Relaxed structures: Ag3Au3In2

Biaxial strain was applied to Ag3Au3In2 in the (001) plane. Positive strain is tensile. Indices refer to the conventional cell of the ordered crystal (C2). On the tetragonal axes of the simpler crystal in which Au and Ag aren't told apart, (001) is of the type {110}. The atoms and the rest of the lattice relaxed, so that the only stress is the imposed one.

Ag3Au3In2 (C2), +1% biaxial strain in the (001) plane, relaxed in r2SCAN (VASP):
{"group": "C2", "cell": {"a": 6.053, "b": 16.573, "c": 5.895, "beta": 91.3}, "sites": [["Ag", "2a", 0, 0.124, 0], ["Ag", "2b", 0, 0.3762, 0.5], ["Ag", "4c", 0.2474, 0.7483, 0.7488], ["Ag", "4c", 0.2489, 0.0014, 0.2497], ["Au", "2a", 0, 0.8769, 0], ["Au", "2b", 0, 0.6223, 0.5], ["Au", "4c", 0.2462, 0.2518, 0.751], ["Au", "4c", 0.2495, 0.4984, 0.2499], ["In", "2a", 0, 0.373, 0], ["In", "2a", 0, 0.6262, 0], ["In", "2b", 0, 0.1275, 0.5], ["In", "2b", 0, 0.874, 0.5]]}

Ag3Au3In2 (C2), +1% biaxial strain in the (001) plane, relaxed in PBEsol (VASP):
{"group": "C2", "cell": {"a": 5.97, "b": 16.456, "c": 5.823, "beta": 90.78}, "sites": [["Ag", "2a", 0, 0.1238, 0], ["Ag", "2b", 0, 0.3762, 0.5], ["Ag", "4c", 0.2484, 0.7489, 0.7497], ["Ag", "4c", 0.2494, 0.001, 0.2498], ["Au", "2a", 0, 0.877, 0], ["Au", "2b", 0, 0.6226, 0.5], ["Au", "4c", 0.2475, 0.2512, 0.7502], ["Au", "4c", 0.2497, 0.4989, 0.25], ["In", "2a", 0, 0.373, 0], ["In", "2a", 0, 0.6263, 0], ["In", "2b", 0, 0.1272, 0.5], ["In", "2b", 0, 0.8739, 0.5]]}

Ag3Au3In2 (C2), +2% biaxial strain in the (001) plane, relaxed in r2SCAN (VASP):
{"group": "C2", "cell": {"a": 6.113, "b": 16.737, "c": 5.811, "beta": 91.45}, "sites": [["Ag", "2a", 0, 0.124, 0], ["Ag", "2b", 0, 0.3763, 0.5], ["Ag", "4c", 0.2475, 0.7484, 0.7484], ["Ag", "4c", 0.2489, 0.0013, 0.2499], ["Au", "2a", 0, 0.8764, 0], ["Au", "2b", 0, 0.6229, 0.5], ["Au", "4c", 0.2454, 0.2516, 0.7515], ["Au", "4c", 0.2497, 0.4986, 0.2497], ["In", "2a", 0, 0.3731, 0], ["In", "2a", 0, 0.626, 0], ["In", "2b", 0, 0.1273, 0.5], ["In", "2b", 0, 0.8742, 0.5]]}

Ag3Au3In2 (C2), +2% biaxial strain in the (001) plane, relaxed in PBEsol (VASP):
{"group": "C2", "cell": {"a": 6.03, "b": 16.619, "c": 5.741, "beta": 90.98}, "sites": [["Ag", "2a", 0, 0.1238, 0], ["Ag", "2b", 0, 0.3763, 0.5], ["Ag", "4c", 0.2486, 0.7489, 0.7493], ["Ag", "4c", 0.2494, 0.0009, 0.2499], ["Au", "2a", 0, 0.8766, 0], ["Au", "2b", 0, 0.6231, 0.5], ["Au", "4c", 0.2468, 0.2511, 0.7506], ["Au", "4c", 0.2497, 0.499, 0.2499], ["In", "2a", 0, 0.3731, 0], ["In", "2a", 0, 0.6261, 0], ["In", "2b", 0, 0.127, 0.5], ["In", "2b", 0, 0.874, 0.5]]}

Ag3Au3In2 (C2), +3% biaxial strain in the (001) plane, relaxed in r2SCAN (VASP):
{"group": "C2", "cell": {"a": 6.173, "b": 16.902, "c": 5.752, "beta": 92.1}, "sites": [["Ag", "2a", 0, 0.124, 0], ["Ag", "2b", 0, 0.3765, 0.5], ["Ag", "4c", 0.2474, 0.7482, 0.7472], ["Ag", "4c", 0.249, 0.0012, 0.2499], ["Au", "2a", 0, 0.8761, 0], ["Au", "2b", 0, 0.623, 0.5], ["Au", "4c", 0.2444, 0.2518, 0.7526], ["Au", "4c", 0.2499, 0.4987, 0.2496], ["In", "2a", 0, 0.3733, 0], ["In", "2a", 0, 0.626, 0], ["In", "2b", 0, 0.1272, 0.5], ["In", "2b", 0, 0.8743, 0.5]]}

Ag3Au3In2 (C2), +3% biaxial strain in the (001) plane, relaxed in PBEsol (VASP):
{"group": "C2", "cell": {"a": 6.089, "b": 16.782, "c": 5.688, "beta": 91.08}, "sites": [["Ag", "2a", 0, 0.1238, 0], ["Ag", "2b", 0, 0.3764, 0.5], ["Ag", "4c", 0.2485, 0.7489, 0.749], ["Ag", "4c", 0.2495, 0.0009, 0.25], ["Au", "2a", 0, 0.8765, 0], ["Au", "2b", 0, 0.6232, 0.5], ["Au", "4c", 0.2464, 0.2511, 0.7509], ["Au", "4c", 0.2499, 0.4991, 0.2498], ["In", "2a", 0, 0.3732, 0], ["In", "2a", 0, 0.6261, 0], ["In", "2b", 0, 0.127, 0.5], ["In", "2b", 0, 0.874, 0.5]]}

Ag3Au3In2 (C2), +3% biaxial strain in the (001) plane, other dimensions held, relaxed in r2SCAN (VASP):
{"group": "C2", "cell": {"a": 6.173, "b": 16.902, "c": 5.981, "beta": 91.2}, "sites": [["Ag", "2a", 0, 0.1244, 0], ["Ag", "2b", 0, 0.3763, 0.5], ["Ag", "4c", 0.244, 0.7475, 0.7476], ["Ag", "4c", 0.2478, 0.002, 0.2496], ["Au", "2a", 0, 0.8776, 0], ["Au", "2b", 0, 0.6207, 0.5], ["Au", "4c", 0.2448, 0.2528, 0.7521], ["Au", "4c", 0.2495, 0.4976, 0.2496], ["In", "2a", 0, 0.3725, 0], ["In", "2a", 0, 0.6262, 0], ["In", "2b", 0, 0.1285, 0.5], ["In", "2b", 0, 0.8741, 0.5]]}

Ag3Au3In2 (C2), +3% biaxial strain in the (001) plane, other dimensions held, relaxed in PBEsol (VASP):
{"group": "C2", "cell": {"a": 6.089, "b": 16.782, "c": 5.907, "beta": 90.73}, "sites": [["Ag", "2a", 0, 0.1239, 0], ["Ag", "2b", 0, 0.3762, 0.5], ["Ag", "4c", 0.2462, 0.7485, 0.749], ["Ag", "4c", 0.2489, 0.0013, 0.2498], ["Au", "2a", 0, 0.8776, 0], ["Au", "2b", 0, 0.6216, 0.5], ["Au", "4c", 0.247, 0.2518, 0.7508], ["Au", "4c", 0.2496, 0.4984, 0.2498], ["In", "2a", 0, 0.3726, 0], ["In", "2a", 0, 0.6263, 0], ["In", "2b", 0, 0.1279, 0.5], ["In", "2b", 0, 0.874, 0.5]]}
